Hexagonal Pd12ZrGe2Si3 from first principles

Pd12ZrGe2Si3 was built from Pd4GeSi (P-6; itself made from Pd2Si by substitution) by replacing 33.3% of the Ge by Zr in an ordered pattern.

How was it computed?
Structure relaxed by r2SCAN in the program VASP. Relaxed separately: PBE (Quantum ESPRESSO) and the machine-learned potential PET-OMAD-S.

Computing times, on virtual CPUs of a shared server
Method | k-points | One run
r2SCAN (VASP) | 6×6×5 | not given
r2SCAN (GPAW) | 6×6×5 | 13 min on 8 CPUs
PBE (Quantum ESPRESSO) | 6×6×5 | not given
r2SCAN+rVV10 (VASP) | 6×6×5 | not given
PET-OMAD-S | n/a | under 1 s on 1 CPU
One run is the wall time to compute the 18-atom cell from scratch, at fixed geometry with those k-points, plus any analysis of its bands, orbitals and charges, which differs between methods.

The density of states is a broadened average over interpolated bands, and can be 20% or more from the value at the Fermi level itself.

Where are the atoms?
The crystal is hexagonal (P-6). Its primitive cell in extended XYZ format, in Å:
18
Lattice="-3.4264 5.9347 0 -3.4264 -5.9347 0 0 0 6.6253" pbc="T T T"
Si -3.426 -1.978 0
Si 0 0 1.682
Si 0 0 4.943
Zr -3.426 1.978 0
Ge -3.426 1.978 3.313
Ge -3.426 -1.978 3.313
Pd -5.099 -0.017 0
Pd -4.288 -4.407 0
Pd -0.892 -1.51 0
Pd -2.67 -0.16 1.616
Pd -5.38 -2.233 1.616
Pd -2.229 -3.543 1.616
Pd -5.059 0.103 3.313
Pd -0.986 1.502 3.313
Pd -4.234 4.33 3.313
Pd -2.67 -0.16 5.01
Pd -5.38 -2.233 5.01
Pd -2.229 -3.543 5.01

What does the calculation predict?
Formation energy (eV/atom): r2SCAN gives −0.626, PBE gives −0.622, PET-OMAD-S gives −0.688
Volume per atom (Å³): r2SCAN gives 14.97, PBE gives 15.29, PET-OMAD-S gives 14.54
Bulk modulus (GPa): PET-OMAD-S gives 165
Density of states within 0.4 eV of E_F (states/eV per atom): r2SCAN gives 0.22, PBE gives 0.24

It has no band gap in r2SCAN.

What is known of its stability?
At 0 K, PET-OMAD-S finds no imaginary vibration at the zone centre.